Trigonal CsYMoWO8 from first principles

CsYMoWO8 was derived from CsScMo2O8 (C2/m; itself made from CsScW2O8 by substitution) by replacing 50% of the Mo by W in an ordered pattern, then replacing Sc by Y.

How was it computed?
PBE: plane-wave DFT (our DFT code), gave the structure
CHGNet 0.3.0: machine-learned potential, relaxed for itself
r2SCAN: meta-GGA DFT (Quantum ESPRESSO), at the PBE geometry

Computing times, on virtual CPUs of a shared Intel Xeon (Granite Rapids) server
Method | k-points | One run
PBE (our DFT code) | 5×5×3 | 71 s on 1 CPU
r2SCAN (Quantum ESPRESSO) | 5×5×3 | not given
CHGNet 0.3.0 | n/a | under 1 s on 1 CPU
One run is the wall time to compute the 12-atom cell from scratch, at fixed geometry with those k-points, plus any analysis of its bands, orbitals and charges, which differs between methods.

Spin-orbit coupling is left out of the properties listed below, though the crystal holds W.

Where are the atoms?
The crystal is trigonal (P3m1). Its primitive cell in extended XYZ format, in Å:
12
Lattice="5.2556 0 -3.0343 0 0 -6.0687 0 8.5094 0" pbc="T T T"
O 1.752 3.679 -3.034
O 3.504 4.845 -6.069
O 0.897 1.358 -4.515
O 4.353 7.147 -4.597
O 1.805 7.147 -6.069
O 3.462 1.358 -3.034
O 0.897 1.358 -1.554
O 4.353 7.147 -7.54
Y 0 8.503 0
W 1.752 1.927 -3.034
Mo 3.504 6.578 -6.069
Cs 0 4.266 0

What does the calculation predict?
Property | Method and value
Band gap (eV) | PBE gives 4.17, r2SCAN gives 4.55
Formation energy (eV/atom) | PBE gives −2.544
Volume per atom (Å³) | PBE gives 22.62, CHGNet 0.3.0 gives 22.85
Bulk modulus (GPa) | PBE gives 19, CHGNet 0.3.0 gives 14
Harmonic-mean electron mass (m_e) | PBE gives 1.538

In PBE the gap is nearly direct; the valence edge is mainly O p; the conduction edge is mainly Mo d, O p and Y d. RPBE in the program VASP disagrees on the volume per atom, giving 24.47 Å³.

What is known of its stability?
At 0 K, PBE finds no imaginary vibration at the zone centre, though CHGNet 0.3.0 finds a vibration that is very soft or unstable.